Relaxed structures: CuAlO2

In CuAlO2 at 8 GPa, every Cu atom was replaced by Li, Ag, In or Au. Each began in the structure of CuAlO2, and the atoms and the lattice relaxed at 8 GPa within its symmetry.

CuAlO2 (I4mm), at 8 GPa, relaxed in LDA (SIESTA):
{"group": "I4mm", "cell": {"a": 3.679, "c": 6.396}, "sites": [["Al", "2a", 0, 0, 0.4548], ["Cu", "2a", 0, 0, 0.0895], ["O", "4b", 0, 0.5, 0.4778]]}

LiAlO2 (I4/mmm), at 8 GPa, relaxed in r2SCAN+D3(BJ) (our DFT code):
{"group": "I4/mmm", "cell": {"a": 3.585, "c": 6.111}, "sites": [["Al", "2b", 0, 0, 0.5], ["Li", "2a", 0, 0, 0], ["O", "4c", 0, 0.5, 0]]}

LiAlO2 (I4/mmm), at 8 GPa, relaxed in PBE+D3(BJ) (our DFT code):
{"group": "I4/mmm", "cell": {"a": 3.604, "c": 6.067}, "sites": [["Al", "2b", 0, 0, 0.5], ["Li", "2a", 0, 0, 0], ["O", "4c", 0, 0.5, 0]]}

LiAlO2 (I4/mmm), at 8 GPa, relaxed in LDA (SIESTA):
{"group": "I4/mmm", "cell": {"a": 3.589, "c": 5.96}, "sites": [["Al", "2b", 0, 0, 0.5], ["Li", "2a", 0, 0, 0], ["O", "4c", 0, 0.5, 0]]}

AgAlO2 (I4mm), at 8 GPa, relaxed in r2SCAN+D3(BJ) (our DFT code):
{"group": "I4mm", "cell": {"a": 3.59, "c": 7.874}, "sites": [["Ag", "2a", 0, 0, 0.1424], ["Al", "2a", 0, 0, 0.4493], ["O", "4b", 0, 0.5, 0.4542]]}

AgAlO2 (I4mm), at 8 GPa, relaxed in PBE+D3(BJ) (our DFT code):
{"group": "I4mm", "cell": {"a": 3.61, "c": 7.909}, "sites": [["Ag", "2a", 0, 0, 0.1428], ["Al", "2a", 0, 0, 0.4503], ["O", "4b", 0, 0.5, 0.4535]]}

AgAlO2 (I4mm), at 8 GPa, relaxed in LDA (SIESTA):
{"group": "I4mm", "cell": {"a": 3.591, "c": 7.631}, "sites": [["Ag", "2a", 0, 0, 0.1412], ["Al", "2a", 0, 0, 0.457], ["O", "4b", 0, 0.5, 0.4509]]}

InAlO2 (I4mm), at 8 GPa, relaxed in r2SCAN+D3(BJ) (our DFT code):
{"group": "I4mm", "cell": {"a": 3.562, "c": 8.824}, "sites": [["Al", "2a", 0, 0, 0.4181], ["In", "2a", 0, 0, 0.1238], ["O", "4b", 0, 0.5, 0.4791]]}

InAlO2 (I4mm), at 8 GPa, relaxed in PBE+D3(BJ) (our DFT code):
{"group": "I4mm", "cell": {"a": 3.586, "c": 8.84}, "sites": [["Al", "2a", 0, 0, 0.4181], ["In", "2a", 0, 0, 0.1252], ["O", "4b", 0, 0.5, 0.4784]]}

InAlO2 (I4mm), at 8 GPa, relaxed in LDA (SIESTA):
{"group": "I4mm", "cell": {"a": 3.559, "c": 8.786}, "sites": [["Al", "2a", 0, 0, 0.4178], ["In", "2a", 0, 0, 0.1258], ["O", "4b", 0, 0.5, 0.4782]]}

AuAlO2 (I4mm), at 8 GPa, relaxed in r2SCAN+D3(BJ) (our DFT code):
{"group": "I4mm", "cell": {"a": 3.553, "c": 8.39}, "sites": [["Al", "2a", 0, 0, 0.434], ["Au", "2a", 0, 0, 0.1463], ["O", "4b", 0, 0.5, 0.4598]]}

AuAlO2 (I4mm), at 8 GPa, relaxed in PBE+D3(BJ) (our DFT code):
{"group": "I4mm", "cell": {"a": 3.571, "c": 8.443}, "sites": [["Al", "2a", 0, 0, 0.4342], ["Au", "2a", 0, 0, 0.1471], ["O", "4b", 0, 0.5, 0.4593]]}

AuAlO2 (I4mm), at 8 GPa, relaxed in LDA (SIESTA):
{"group": "I4mm", "cell": {"a": 3.565, "c": 8.076}, "sites": [["Al", "2a", 0, 0, 0.4435], ["Au", "2a", 0, 0, 0.1459], ["O", "4b", 0, 0.5, 0.4553]]}
